MnFe4 (C2/m)

The starting structure is that of Fe (Im-3m), with 1/5 of the Fe replaced by Mn in one ordered arrangement.

How was it computed?
GPAW relaxed the cell in PBEsol, with GPAW's PBE PAW data sets, plane waves to 550 eV, Gaussian smearing of 0.1 eV. That geometry also served for r2SCAN (VASP) and TM (VASP). A copy was also relaxed with the machine-learned potential MACE-MPA-0.

Computing times, on virtual CPUs of a shared Intel Xeon server
Method | k-points | One run
PBEsol (GPAW) | 9×9×14 | 6.3 min on 8 CPUs
r2SCAN (VASP) | 9×9×14 | not given
TM (VASP) | 9×9×14 | not given
MACE-MPA-0 | n/a | under 1 s on 1 CPU
PBEsol+DMFT (w2dynamics) | 14×10×10 | not given
One run is the wall time to compute the 5-atom cell from scratch, at fixed geometry with those k-points, plus any analysis of its bands, orbitals and charges, which differs between methods. DMFT's k-points and times are for primitive cells, which can have fewer atoms, and one run covers its bands and all the iterations of its loop.

The formation energy's elemental references include antiferromagnetic fcc Mn. TM is Tao and Mo's meta-GGA, which comes from an expansion of the density matrix. The density of states is a broadened average over interpolated bands, and can be 20% or more from the value at the Fermi level itself. The spins were started parallel, and another order may lie lower. The k-mesh alone can make changes of about 3% in the density of states, so its trend here is hardly resolved.

Where are the atoms?
data_MnFe4
_symmetry_space_group_name_H-M 'C2/m'
_symmetry_Int_Tables_number 12
_cell_length_a 11.562
_cell_length_b 3.962
_cell_length_c 2.408
_cell_angle_alpha 90
_cell_angle_beta 98.02
_cell_angle_gamma 90
loop_
_atom_site_label
_atom_site_fract_x
_atom_site_fract_y
_atom_site_fract_z
Mn1 0 0.5 0
Fe1 0.3008 0 0.2022
Fe2 0.0994 0 0.4011

What is known of its stability?
At 0 K, MACE-MPA-0 finds no imaginary vibration in a supercell of 80 atoms. In PBEsol it is unstable against its elements.

What does the calculation predict?
Property | Method and value
Formation energy (eV/atom) | PBEsol gives 0.038, MACE-MPA-0 gives 0.049
Spin moment per atom (μB) | PBEsol gives 1.85, r2SCAN gives 2.55, TM gives 1.90
Volume per atom (Å³) | PBEsol gives 10.92, MACE-MPA-0 gives 11.53
Bulk modulus (GPa) | MACE-MPA-0 gives 131
Density of states at E_F (states/eV per atom) | PBEsol gives 0.96, r2SCAN gives 1.06, TM gives 0.79

It has no band gap in PBEsol, and the states at the Fermi level are mainly Fe d and Mn d. Dynamical mean-field theory (PBEsol+DMFT in w2dynamics; U = 6.6 eV and J = 0.82 eV on Fe d; U = 6 eV and J = 0.76 eV on Mn d) describes the paramagnet at 600 K. Such results depend on U and J. The paramagnet is a bad metal, in which d electrons of Fe scatter too strongly to form quasiparticles, so it has no mass enhancement. It has unscreened d moments of up to 1.8 μB.